Computed properties of SbTaSe4 (Cmmm)

This crystal was derived from BiTaSe4 (Cmmm; itself made from NbO2 by substitution) by replacing Bi by Sb.

GPAW relaxed the cell in PBEsol, with GPAW's PBE PAW data sets, plane waves to 550 eV, Gaussian smearing of 0.1 eV. That geometry also served for r2SCAN+SOC (our DFT code). A copy was also relaxed with the machine-learned potential MACE-MPA-0.

Computing times, on virtual CPUs of a shared Intel Xeon (Granite Rapids) server
Method | k-points | One run
PBEsol (GPAW) | 6×6×9 | 3.2 min on 2 CPUs
r2SCAN+SOC (our DFT code) | 6×6×9 | not given
MACE-MPA-0 | n/a | under 1 s on 1 CPU
One run is the wall time to compute the 6-atom cell from scratch, at fixed geometry with those k-points, plus any analysis of its bands, orbitals and charges, which differs between methods.

A machine-learned potential finds that this structure, once disturbed, distorts and gains at least 94 meV per atom. The density of states is a broadened average over interpolated bands, and can be 20% or more from the value at the Fermi level itself.

Formation energy (eV/atom): PBEsol gives −0.295, MACE-MPA-0 gives −0.335
Volume per atom (Å³): PBEsol gives 26.28, MACE-MPA-0 gives 27.38
Density of states at E_F (states/eV per atom): PBEsol gives 0.27, r2SCAN+SOC gives 0.21
Highest phonon at Γ (cm⁻¹): MACE-MPA-0 gives 204

It has no band gap in PBEsol, and the states at the Fermi level are mainly Se p and Ta d.

At 0 K, PBEsol in our DFT code finds it unstable, with imaginary vibration at the zone centre (down to 89i cm⁻¹).

The crystal is orthorhombic (Cmmm). Its primitive cell in extended XYZ format, in Å:
6
Lattice="4.5537 -4.6034 0 4.5537 4.6034 0 0 0 3.761" pbc="T T T"
Se 4.554 1.74 0
Se 7.103 0 1.881
Se 4.554 -1.74 0
Se 2.005 0 1.881
Ta 4.554 0 1.881
Sb 0 0 0